TaMoW6 (R-3m)

This crystal was derived from TaW3 (R-3m; itself made from W by substitution) by making a 1 + 1 superlattice of Ta and Mo (0001) planes ({111} on the underlying cubic axes).

The geometry is from r2SCAN (our DFT code, 500 eV cutoff) under symmetry constraints. Single-point runs followed with WC (GPAW). Values from PBE (our DFT code) and the machine-learned potential PET-OMAD-S follow a separate relaxation.

Computing times, on virtual CPUs of a shared Intel Xeon (Granite Rapids) server
Method | k-points | One run
r2SCAN (our DFT code) | 8×8×8 | 3.7 min on 1 CPU
r2SCAN (VASP) | 8×8×8 | not given
PBE (our DFT code) | 8×8×8 | 79 s on 1 CPU
WC (GPAW) | 8×8×8 | not given
revTPSS (VASP) | 8×8×8 | not given
PET-OMAD-S | n/a | under 1 s on 1 CPU
One run is the wall time to compute the 8-atom cell from scratch, at fixed geometry with those k-points, plus any analysis of its bands, orbitals and charges, which differs between methods.

The density of states is a broadened average over interpolated bands, and can be 20% or more from the value at the Fermi level itself.

The crystal is trigonal, R-3m (No. 166, hexagonal axes), with a = 9.002 Å, c = 5.498 Å. Its sites are Mo 3a (0, 0, 0); Ta 3b (0, 0, 1/2); W 9e (0, 1/2, 0), 9d (0, 1/2, 1/2).

At 0 K, PBE finds no imaginary vibration at the zone centre.

Property | Method and value
Formation energy (eV/atom) | r2SCAN gives −0.061, PBE gives −0.058, PET-OMAD-S gives −0.045
Volume per atom (Å³) | r2SCAN gives 16.08, PBE gives 16.30, PET-OMAD-S gives 15.86
Bulk modulus (GPa) | PBE gives 286, PET-OMAD-S gives 276
Density of states within 0.4 eV of E_F (states/eV per atom) | r2SCAN gives 0.40, PBE gives 0.44, WC gives 0.45
Shear modulus (GPa) | PBE gives 141, PET-OMAD-S gives 109
Debye temperature from elasticity (K) | PBE gives 371, PET-OMAD-S gives 326

It has no band gap in r2SCAN, and the states at the Fermi level are mainly W d.